Relaxed structures: CaCl2

Films of CaCl2 with (010) faces were cut to different thicknesses. Each has the bulk's composition, and bare surfaces. The in-plane lattice was held at the bulk's, and all atoms relaxed.

CaCl2 (Pnnm), relaxed in PBEsol (GPAW):
{"group": "Pnnm", "cell": {"a": 6.17, "b": 6.409, "c": 4.125}, "sites": [["Ca", "2a", 0, 0, 0], ["Cl", "4g", 0.232, 0.8376, 0.5]]}

The (010) surface of CaCl2 (Pnnm), 9.6 Å film, relaxed in r2SCAN (VASP):
9
Lattice="6.2212 0 0 0 4.1589 0 0 0 21.7439" pbc="T T F"
Cl 2.009 0 6.396
Ca 3.073 2.079 7.663
Cl 4.694 0 8.602
Cl 1.494 2.079 9.87
Ca 0 0 10.872
Cl 4.727 2.079 11.874
Cl 1.527 0 13.142
Ca 3.148 2.079 14.081
Cl 4.212 0 15.348

The (010) surface of CaCl2 (Pnnm), 9.6 Å film, relaxed in PBEsol (GPAW):
9
Lattice="6.1696 0 0 0 4.1246 0 0 0 21.7439" pbc="T T F"
Cl 2.021 0 6.424
Ca 3.051 2.062 7.697
Cl 4.659 0 8.619
Cl 1.48 2.062 9.883
Ca 0 0 10.872
Cl 4.69 2.062 11.861
Cl 1.51 0 13.124
Ca 3.119 2.062 14.047
Cl 4.148 0 15.319

The (010) surface of CaCl2 (Pnnm), 12.8 Å film, relaxed in r2SCAN (VASP):
12
Lattice="6.2212 0 0 0 4.1589 0 0 0 24.939" pbc="T T F"
Cl 1.939 0 6.352
Ca 2.994 2.079 7.627
Cl 4.608 0 8.58
Cl 1.407 2.079 9.825
Ca 6.14 0 10.842
Cl 4.686 2.079 11.888
Cl 1.575 0 13.051
Ca 3.03 2.079 14.097
Cl 4.518 0 15.114
Cl 1.497 2.079 16.359
Ca 6.105 0 17.312
Cl 5.05 2.079 18.587

The (010) surface of CaCl2 (Pnnm), 12.8 Å film, relaxed in PBEsol (GPAW):
12
Lattice="6.1696 0 0 0 4.1246 0 0 0 24.939" pbc="T T F"
Cl 1.955 0 6.386
Ca 2.965 2.062 7.672
Cl 4.56 0 8.62
Cl 1.38 2.062 9.844
Ca 6.082 0 10.857
Cl 4.652 2.062 11.9
Cl 1.568 0 13.039
Ca 2.998 2.062 14.082
Cl 4.464 0 15.096
Cl 1.475 2.062 16.319
Ca 6.05 0 17.267
Cl 5.04 2.062 18.553

The (010) surface of CaCl2 (Pnnm), 16.0 Å film, relaxed in r2SCAN (VASP):
15
Lattice="6.2212 0 0 0 4.1589 0 0 0 28.1342" pbc="T T F"
Cl 2.018 0 6.314
Ca 3.07 2.079 7.591
Cl 4.681 0 8.551
Cl 1.482 2.079 9.787
Ca 6.22 0 10.809
Cl 4.775 2.079 11.87
Cl 1.666 0 13.004
Ca 3.111 2.079 14.067
Cl 4.555 0 15.13
Cl 1.446 2.079 16.264
Ca 0.001 0 17.325
Cl 4.739 2.079 18.347
Cl 1.541 0 19.584
Ca 3.151 2.079 20.543
Cl 4.203 0 21.82

The (010) surface of CaCl2 (Pnnm), 16.0 Å film, relaxed in PBEsol (GPAW):
15
Lattice="6.1696 0 0 0 4.1246 0 0 0 28.1342" pbc="T T F"
Cl 2.025 0 6.393
Ca 3.048 2.062 7.67
Cl 4.652 0 8.602
Cl 1.471 2.062 9.846
Ca 6.166 0 10.847
Cl 4.729 2.062 11.884
Cl 1.648 0 13.028
Ca 3.085 2.062 14.067
Cl 4.522 0 15.106
Cl 1.441 2.062 16.251
Ca 0.004 0 17.287
Cl 4.699 2.062 18.288
Cl 1.517 0 19.532
Ca 3.122 2.062 20.465
Cl 4.144 0 21.742

The (010) surface of CaCl2 (Pnnm), 19.2 Å film, relaxed in r2SCAN (VASP):
18
Lattice="6.2212 0 0 0 4.1589 0 0 0 31.3294" pbc="T T F"
Cl 1.962 0 6.283
Ca 3.017 2.079 7.558
Cl 4.626 0 8.521
Cl 1.429 2.079 9.754
Ca 6.168 0 10.778
Cl 4.726 2.079 11.841
Cl 1.618 0 12.969
Ca 3.06 2.079 14.036
Cl 4.501 0 15.105
Cl 1.39 2.079 16.224
Ca 6.17 0 17.294
Cl 4.729 2.079 18.36
Cl 1.615 0 19.488
Ca 3.058 2.079 20.552
Cl 4.539 0 21.576
Cl 1.515 2.079 22.809
Ca 6.127 0 23.771
Cl 5.073 2.079 25.046

The (010) surface of CaCl2 (Pnnm), 19.2 Å film, relaxed in PBEsol (GPAW):
18
Lattice="6.1696 0 0 0 4.1246 0 0 0 31.3294" pbc="T T F"
Cl 1.972 0 6.376
Ca 2.993 2.062 7.655
Cl 4.597 0 8.589
Cl 1.415 2.062 9.83
Ca 6.111 0 10.833
Cl 4.677 2.062 11.874
Cl 1.595 0 13.011
Ca 3.028 2.062 14.055
Cl 4.46 0 15.102
Cl 1.375 2.062 16.227
Ca 6.113 0 17.275
Cl 4.68 2.062 18.318
Cl 1.592 0 19.455
Ca 3.026 2.062 20.496
Cl 4.5 0 21.499
Cl 1.512 2.062 22.74
Ca 6.078 0 23.675
Cl 5.057 2.062 24.954
